Orthorhombic SrLaKSSe2 from first principles

This crystal was modelled from SrLaAgSSe2 (Cmcm) by replacing Ag by K.

We optimised the atoms and lattice with plane-wave HSE06 in our DFT code, keeping the symmetry. For comparison we relaxed it with r2SCAN (our DFT code) and the hybrid HISS+SOC (our DFT code).

Computing times, on virtual CPUs of a shared AMD EPYC server
Method | k-points | One run
HSE06 (our DFT code) | 5×5×2 | 2 min on 8 CPUs
r2SCAN (our DFT code) | 6×6×2 | 2.4 min on 2 CPUs
r2SCAN+D3(BJ)-ATM (our DFT code) | 6×6×2 | 68 s on 2 CPUs
HISS+SOC (our DFT code) | 5×5×2 | 5.3 min on 16 CPUs
One run is the wall time to compute the 12-atom cell from scratch, at fixed geometry with those k-points, plus any analysis of its bands, orbitals and charges, which differs between methods. Semilocal runs correct the energies, forces and stresses of HSE06 (our DFT code) and HISS+SOC (our DFT code) for a coarse k-mesh, and a single run's time leaves them out.

An atom moved by 4.6 Å as the cell relaxed, so its bonds may not be those that it was built with. The cell's proportions changed by 86% as it relaxed. The formation energy's elemental references include the S8 molecule. HISS is a doubly range-separated hybrid on PBE, with exact exchange only at middle range. The HSE06 k-mesh is coarse, which can put its gap about 0.05 eV off.

data_SrLaKSSe2
_symmetry_space_group_name_H-M 'Cmcm'
_symmetry_Int_Tables_number 63
_cell_length_a 4.52
_cell_length_b 26.732
_cell_length_c 12.104
_cell_angle_alpha 90
_cell_angle_beta 90
_cell_angle_gamma 90
loop_
_atom_site_label
_atom_site_fract_x
_atom_site_fract_y
_atom_site_fract_z
S1 0 0.0007 0.25
Se1 0 0.5752 0.0079
Sr1 0 0.5678 0.25
K1 0 0.4114 0.25
La1 0 0 0

K has 2 S at 3.29 and 2 Se at 3.14 Å; Sr has 2 S at 2.89 and 2 Se at 2.94 Å; La has 2 S at 3.03 and 4 Se at 3.03 Å.

Property | HSE06 | r2SCAN | HISS+SOC
Band gap (eV) | 2.96 | 2.53 | 3.20
Formation energy (eV/atom) | −1.873 | −1.947 | n/a
Volume per atom (Å³) | 60.95 | 61.18 | 60.83
Harmonic-mean electron mass (m_e) | n/a | 0.766 | n/a
Highest TO phonon at Γ (cm⁻¹) | 248 | 247 | n/a

In HSE06 the gap is indirect. PBEsol in the program GPAW has no result, as it relaxes the crystal to another structure.

At 0 K, HSE06 finds no imaginary vibration at the zone centre, though PBEsol in our DFT code finds almost no stiffness against one strain.